Crystal record: HfSi2GeO8 (Cm)

This crystal was modelled from HfTi2GeO8 (Cm; itself made from TiO2 by substitution) by replacing Ti by Zr, then replacing Zr by Si.

How was it computed?
We optimised the atoms and lattice with plane-wave PBE in Quantum ESPRESSO, keeping the symmetry. We then ran the hybrid HSE06@PBE (GPAW) on the result. For comparison we relaxed it with the machine-learned potential SevenNet-0.

Computing times, on virtual CPUs of a shared server
Method | k-points | One run
PBE (Quantum ESPRESSO) | 7×7×3 | 3.1 min on 8 CPUs
HSE06@PBE (GPAW) | 4×4×2 | not given
SevenNet-0 | n/a | 1.1 s on 1 CPU
One run is the wall time to compute the 12-atom cell from scratch, at fixed geometry with those k-points, plus any analysis of its bands, orbitals and charges, which differs between methods.

Where are the atoms?
{"space_group": "Cm (No. 8)", "abc_angstrom": [10.067, 3.697, 7.38], "angles": [90, 111.22, 90], "sites": [["O", "2a", 0.9687, 0, 0.2355], ["O", "2a", 0.1726, 0, 0.087], ["O", "2a", 0.5154, 0, 0.0105], ["O", "2a", 0.8196, 0, 0.417], ["O", "2a", 0.9675, 0, 0.7345], ["O", "2a", 0.201, 0, 0.5975], ["O", "2a", 0.5495, 0, 0.5228], ["O", "2a", 0.8043, 0, 0.895], ["Si", "2a", 0.9896, 0, 0.9942], ["Si", "2a", 0.0105, 0, 0.5041], ["Ge", "2a", 0.7586, 0, 0.6266], ["Hf", "2a", 0.7427, 0, 0.1253]]}

What is known of its stability?
At 0 K, SevenNet-0 finds it unstable, with imaginary vibration at the zone centre (down to 45i cm⁻¹).

What does the calculation predict?
Property | Method and value
Band gap (eV) | PBE gives 3.05, HSE06@PBE gives 4.82
Formation energy (eV/atom) | PBE gives −2.407, SevenNet-0 gives −2.471
Volume per atom (Å³) | PBE gives 10.67, SevenNet-0 gives 10.91
Harmonic-mean electron mass (m_e) | PBE gives 0.531

In PBE the gap is indirect; the valence edge is mainly O p; the conduction edge is mainly Ge s and O s.